Relaxed structures: In3GaAs4

A uniaxial stress strained In3GaAs4 along [110]. Positive strain is tensile. The atoms and the rest of the lattice relaxed, so that the only stress is the imposed one.

In3GaAs4 (P-43m), -1.5% uniaxial strain along [110], relaxed in LDA (VASP):
{"group": "Cmm2", "cell": {"a": 8.264, "b": 8.397, "c": 5.979}, "sites": [["As", "4d", 0.2397, 0, 0.7589], ["As", "4e", 0, 0.2395, 0.2382], ["Ga", "2a", 0, 0, 0.0008], ["In", "2b", 0, 0.5, 0.0019], ["In", "4c", 0.25, 0.25, 0.5015]]}

In3GaAs4 (P-43m), -3% uniaxial strain along [110], relaxed in LDA (VASP):
{"group": "Cmm2", "cell": {"a": 8.139, "b": 8.403, "c": 6.024}, "sites": [["As", "4d", 0.2402, 0, 0.7576], ["As", "4e", 0, 0.239, 0.2369], ["Ga", "2a", 0, 0, 0.0007], ["In", "2b", 0, 0.5, 0.0046], ["In", "4c", 0.25, 0.25, 0.5028]]}

In3GaAs4 (P-43m), -4.5% uniaxial strain along [110], relaxed in LDA (VASP):
{"group": "Cmm2", "cell": {"a": 8.013, "b": 8.408, "c": 6.067}, "sites": [["As", "4d", 0.2408, 0, 0.7563], ["As", "4e", 0, 0.2384, 0.2356], ["Ga", "2a", 0, 0, 0.0004], ["In", "2b", 0, 0.5, 0.0075], ["In", "4c", 0.25, 0.25, 0.5042]]}

In3GaAs4 (P-43m), -4.5% uniaxial strain along [110], other dimensions held, relaxed in LDA (VASP):
{"group": "Cmm2", "cell": {"a": 8.013, "b": 8.39, "c": 5.933}, "sites": [["As", "4d", 0.2408, 0, 0.7564], ["As", "4e", 0, 0.2382, 0.2352], ["Ga", "2a", 0, 0, 0.0003], ["In", "2b", 0, 0.5, 0.0079], ["In", "4c", 0.25, 0.25, 0.5043]]}
